Computed properties of Sn6Ge7Si3 (Pm)

The starting structure is that of Ge (P6_3/mmc), with 3/16 of the Ge replaced by Si and 3/8 of the Ge replaced by Sn in one ordered arrangement.

Method
VASP relaxed the cell in r2SCAN, with PBE PAW potentials (Si, Ge_d, Sn_d), a 520 eV cutoff, Gaussian smearing of 0.1 eV. A copy was also relaxed with the machine-learned potential SevenNet-l3i5.

Computing times, on virtual CPUs of a shared Intel Xeon server
Method | k-points | One run
r2SCAN (VASP) | 4×8×2 | not given
r2SCAN (GPAW) | 4×8×2 | 11 min on 8 CPUs
TPSS (VASP) | 4×8×2 | not given
r2SCAN-L (VASP) | 4×8×2 | not given
SevenNet-l3i5 | n/a | under 1 s on 1 CPU
One run is the wall time to compute the 16-atom cell from scratch, at fixed geometry with those k-points, plus any analysis of its bands, orbitals and charges, which differs between methods.

Structure
Monoclinic, Pm (No. 6), with a = 7.312 Å, b = 4.209 Å, c = 13.858 Å, β = 90.1°
Si 1b (0.831, 1/2, 0.3317), 1b (0.827, 1/2, 0.1565), 1b (0.522, 1/2, 0.0915)
Ge 1a (0.994, 0, 0.6006), 1a (0.981, 0, 0.0981), 1b (0.166, 1/2, 0.6562), 1b (0.168, 1/2, 0.8385), 1b (0.504, 1/2, 0.6058), 1a (0.667, 0, 0.6597), 1a (0.668, 0, 0.8360)
Sn 1a (0.979, 0, 0.4077), 1a (0.997, 0, 0.9062), 1b (0.521, 1/2, 0.4170), 1b (0.506, 1/2, 0.9046), 1a (0.332, 0, 0.3447), 1a (0.338, 0, 0.1453)

Properties
Formation energy (eV/atom): r2SCAN gives 0.116, SevenNet-l3i5 gives 0.075
Volume per atom (Å³): r2SCAN gives 26.65, SevenNet-l3i5 gives 27.19

It has no band gap in r2SCAN.

Stability
In r2SCAN it is unstable against its elements.